Crystal record: Pb3SnSe2Te2 (P4mm)

The starting structure is that of Pb3SnTe4 (P4/mmm), with 1/2 of the Te replaced by Se in one ordered arrangement.

How was it computed?
The geometry is from r2SCAN (VASP, 500 eV cutoff) under symmetry constraints. Single-point runs followed with the hybrid HSE06 (VASP). Values from PBEsol (VASP) and the machine-learned potential PET-OMat-S follow a separate relaxation.

Computing times, on virtual CPUs of a shared Intel Xeon server
Method | k-points | One run
r2SCAN (VASP) | 8×8×3 | not given
r2SCAN (GPAW) | 8×8×3 | 3.4 min on 8 CPUs
PBEsol (VASP) | 8×8×3 | not given
SCAN (VASP) | 8×8×3 | not given
MS0 (VASP) | 8×8×3 | not given
HSE06 (VASP) | 5×5×2 | not given
PET-OMat-S | n/a | under 1 s on 1 CPU
One run is the wall time to compute the 8-atom cell from scratch, at fixed geometry with those k-points, plus any analysis of its bands, orbitals and charges, which differs between methods.

A machine-learned potential finds that this structure, once disturbed, distorts and gains at least 10 meV per atom. Spin-orbit coupling is left out of the properties listed below, though the crystal holds Pb and Te.

Where are the atoms?
The crystal is tetragonal (P4mm). Its primitive cell in extended XYZ format, in Å:
8
Lattice="4.4895 0 0 0 4.4895 0 0 0 12.7446" pbc="T T T"
Se 0 0 2.985
Se 2.245 2.245 0.002
Sn 0 0 0.182
Te 0 0 9.504
Te 2.245 2.245 6.269
Pb 2.245 2.245 9.783
Pb 0 0 6.394
Pb 2.245 2.245 3.115

Sn has 5 Se at 2.80 to 3.18 and 1 Te at 3.42 Å.

What is known of its stability?
At 0 K, PET-OMat-S finds it unstable, with imaginary vibration at the zone centre (down to 67i cm⁻¹).

What does the calculation predict?
Band gap (eV): r2SCAN gives 0.52, HSE06 gives 0.68, PBEsol gives 0.03
Formation energy (eV/atom): r2SCAN gives −0.498, PBEsol gives −0.402, PET-OMat-S gives −0.434
Volume per atom (Å³): r2SCAN gives 32.11, PBEsol gives 30.54, PET-OMat-S gives 32.59
Harmonic-mean electron mass (m_e): r2SCAN gives 0.322
Harmonic-mean hole mass (m_e): r2SCAN gives 0.12

In r2SCAN the gap is direct; the valence edge is mainly Se p, Te p and Sn s.